Relaxed structures: CdIn2Se4

A uniaxial stress strained CdIn2Se4 along [100]. Positive strain is tensile. The atoms and the rest of the lattice relaxed, so that the only stress is the imposed one.

CdIn2Se4 (P-42m), relaxed in PBE+D3(BJ) (CP2K):
{"group": "P-42m", "cell": {"a": 5.816, "c": 5.945}, "sites": [["Cd", "1a", 0, 0, 0], ["In", "2f", 0, 0.5, 0.5], ["Se", "4n", 0.2788, 0.2788, 0.2271]]}

CdIn2Se4 (P-42m), -1.2% uniaxial strain along [100], relaxed in PBEsol (VASP):
{"group": "P222", "cell": {"a": 5.713, "b": 5.818, "c": 5.942}, "sites": [["Cd", "1a", 0, 0, 0], ["In", "1f", 0.5, 0, 0.5], ["In", "1g", 0, 0.5, 0.5], ["Se", "4u", 0.278, 0.2766, 0.2291]]}

CdIn2Se4 (P-42m), -1.2% uniaxial strain along [100], relaxed in PBE+D3(BJ) (CP2K):
{"group": "P222", "cell": {"a": 5.746, "b": 5.854, "c": 5.965}, "sites": [["Cd", "1a", 0, 0, 0], ["In", "1f", 0.5, 0, 0.5], ["In", "1g", 0, 0.5, 0.5], ["Se", "4u", 0.2798, 0.2784, 0.2273]]}

CdIn2Se4 (P-42m), -2.4% uniaxial strain along [100], relaxed in PBEsol (VASP):
{"group": "P222", "cell": {"a": 5.643, "b": 5.855, "c": 5.964}, "sites": [["Cd", "1a", 0, 0, 0], ["In", "1f", 0.5, 0, 0.5], ["In", "1g", 0, 0.5, 0.5], ["Se", "4u", 0.279, 0.2762, 0.2294]]}

CdIn2Se4 (P-42m), -2.4% uniaxial strain along [100], relaxed in PBE+D3(BJ) (CP2K):
{"group": "P222", "cell": {"a": 5.677, "b": 5.893, "c": 5.986}, "sites": [["Cd", "1a", 0, 0, 0], ["In", "1f", 0.5, 0, 0.5], ["In", "1g", 0, 0.5, 0.5], ["Se", "4u", 0.2808, 0.2779, 0.2276]]}

CdIn2Se4 (P-42m), -3.6% uniaxial strain along [100], relaxed in PBEsol (VASP):
{"group": "P222", "cell": {"a": 5.574, "b": 5.895, "c": 5.987}, "sites": [["Cd", "1a", 0, 0, 0], ["In", "1f", 0.5, 0, 0.5], ["In", "1g", 0, 0.5, 0.5], ["Se", "4u", 0.2799, 0.2757, 0.2297]]}

CdIn2Se4 (P-42m), -3.6% uniaxial strain along [100], relaxed in PBE+D3(BJ) (CP2K):
{"group": "P222", "cell": {"a": 5.607, "b": 5.931, "c": 6.01}, "sites": [["Cd", "1a", 0, 0, 0], ["In", "1f", 0.5, 0, 0.5], ["In", "1g", 0, 0.5, 0.5], ["Se", "4u", 0.2817, 0.2774, 0.2279]]}

CdIn2Se4 (P-42m), -3.6% uniaxial strain along [100], other dimensions held, relaxed in PBEsol (VASP):
{"group": "P222", "cell": {"a": 5.574, "b": 5.782, "c": 5.922}, "sites": [["Cd", "1a", 0, 0, 0], ["In", "1f", 0.5, 0, 0.5], ["In", "1g", 0, 0.5, 0.5], ["Se", "4u", 0.2823, 0.2794, 0.226]]}

CdIn2Se4 (P-42m), -3.6% uniaxial strain along [100], other dimensions held, relaxed in PBE+D3(BJ) (CP2K):
{"group": "P222", "cell": {"a": 5.607, "b": 5.816, "c": 5.945}, "sites": [["Cd", "1a", 0, 0, 0], ["In", "1f", 0.5, 0, 0.5], ["In", "1g", 0, 0.5, 0.5], ["Se", "4u", 0.2837, 0.2808, 0.2246]]}
